Crystal record: LuAg2NiO4 (C2/m)

This crystal was built from LuAg2FeO4 (C2/m; itself made from LuAgO2 by substitution) by replacing Fe by Ni.

PBE: plane-wave DFT (VASP), gave the structure
SevenNet-0: machine-learned potential, relaxed for itself

Computing times, on virtual CPUs of a shared server
Method | k-points | One run
PBE (VASP) | 10×6×10 | 4.5 min on 8 CPUs
SevenNet-0 | n/a | under 1 s on 1 CPU
One run is the wall time to compute the 8-atom cell from scratch, at fixed geometry with those k-points, plus any analysis of its bands, orbitals and charges, which differs between methods.

The density of states is a broadened average over interpolated bands, and can be 20% or more from the value at the Fermi level itself. PBE often misses the gap of magnetic compounds like this one. PBE (VASP): With the Lu_3 pseudopotential, Lu's bonds to O and F come out up to about 1% shorter than in all-electron runs with the same functional, and volumes up to 4% smaller. The spins were started parallel, and another order may lie lower.

The crystal is monoclinic (C2/m). Its primitive cell in JSON:
{"lattice_angstrom": [[0.0, 3.265, 0.0], [-0.8025, 0.0, 5.3043], [6.2885, -1.6325, 0.119]], "species": ["O", "O", "O", "O", "Ni", "Ag", "Ag", "Lu"], "fractional": [[0.0826, 0.2187, 0.1651], [0.9174, 0.7813, 0.8349], [0.5836, 0.6669, 0.1672], [0.4164, 0.3331, 0.8328], [0.0, 0.5, 0.0], [0.7496, 0.7326, 0.4993], [0.2504, 0.2674, 0.5007], [0.5, 0.0, 0.0]]}

Property | PBE | SevenNet-0
Formation energy (eV/atom) | −1.415 | n/a
Spin moment per atom (μB) | 0.12 | n/a
Volume per atom (Å³) | 13.65 | 14.06
Bulk modulus (GPa) | n/a | 102
Density of states at E_F (states/eV per atom) | 0.21 | n/a

It has no band gap in PBE, and the states at the Fermi level are mainly Ni d and O p.

At 0 K, SevenNet-0 finds no imaginary vibration in a supercell of 16 atoms.